Relaxed structures: NiZn

Biaxial strain was applied to NiZn in the (001) plane. Positive strain is tensile. The atoms and the rest of the lattice relaxed, so that the only stress is the imposed one.

NiZn (P4/mmm), +1% biaxial strain in the (001) plane, relaxed in PBE (VASP):
{"group": "P4/mmm", "cell": {"a": 2.738, "c": 3.24}, "sites": [["Ni", "1a", 0, 0, 0], ["Zn", "1d", 0.5, 0.5, 0.5]]}

NiZn (P4/mmm), +2% biaxial strain in the (001) plane, relaxed in PBE (VASP):
{"group": "P4/mmm", "cell": {"a": 2.765, "c": 3.184}, "sites": [["Ni", "1a", 0, 0, 0], ["Zn", "1d", 0.5, 0.5, 0.5]]}

NiZn (P4/mmm), +3% biaxial strain in the (001) plane, relaxed in PBE (VASP):
{"group": "P4/mmm", "cell": {"a": 2.792, "c": 3.135}, "sites": [["Ni", "1a", 0, 0, 0], ["Zn", "1d", 0.5, 0.5, 0.5]]}

NiZn (P4/mmm), +3% biaxial strain in the (001) plane, other dimensions held, relaxed in PBE (VASP):
{"group": "P4/mmm", "cell": {"a": 2.792, "c": 3.293}, "sites": [["Ni", "1a", 0, 0, 0], ["Zn", "1d", 0.5, 0.5, 0.5]]}
